Relaxed structures: W2Mo2S7Se

Biaxial strain was applied to a sheet of W2Mo2S7Se in its plane. Positive strain is tensile. Only the atoms relaxed in the strained cells.

A sheet of W2Mo2S7Se, relaxed in PBE (GPAW):
12
Lattice="11.0861 0 0 0 3.2009 0 0 0 16.3126" pbc="T T F"
S 3.7 0 6.514
S 9.228 0 6.509
S 0.916 1.6 6.489
S 6.461 1.6 6.565
Mo 1.832 0 8.056
Mo 7.401 0 8.104
W 4.598 1.6 8.093
W 10.171 1.6 8.061
S 3.656 0 9.641
S 9.273 0 9.635
S 0.92 1.6 9.62
Se 6.459 1.6 9.831

A sheet of W2Mo2S7Se, +0.5% biaxial strain in its plane, relaxed in PBE (GPAW):
12
Lattice="11.1417 0 0 0 3.2169 0 0 0 16.3126" pbc="T T F"
S 3.719 0 6.52
S 9.276 0 6.514
S 0.92 1.608 6.495
S 6.493 1.608 6.571
Mo 1.841 0 8.056
Mo 7.439 0 8.104
W 4.62 1.608 8.093
W 10.223 1.608 8.062
S 3.675 0 9.635
S 9.319 0 9.63
S 0.924 1.608 9.615
Se 6.491 1.608 9.825

A sheet of W2Mo2S7Se, +1% biaxial strain in its plane, relaxed in PBE (GPAW):
12
Lattice="11.1972 0 0 0 3.2329 0 0 0 16.3126" pbc="T T F"
S 3.737 0 6.525
S 9.324 0 6.519
S 0.924 1.616 6.501
S 6.524 1.616 6.577
Mo 1.849 0 8.057
Mo 7.477 0 8.104
W 4.642 1.616 8.093
W 10.274 1.616 8.062
S 3.694 0 9.63
S 9.366 0 9.625
S 0.928 1.616 9.61
Se 6.523 1.616 9.819

A sheet of W2Mo2S7Se, +2% biaxial strain in its plane, relaxed in PBE (GPAW):
12
Lattice="11.308 0 0 0 3.2649 0 0 0 16.3126" pbc="T T F"
S 3.773 0 6.534
S 9.419 0 6.53
S 0.932 1.632 6.511
S 6.587 1.632 6.588
Mo 1.867 0 8.058
Mo 7.552 0 8.104
W 4.686 1.632 8.092
W 10.377 1.632 8.063
S 3.731 0 9.62
S 9.46 0 9.614
S 0.936 1.632 9.601
Se 6.587 1.632 9.806
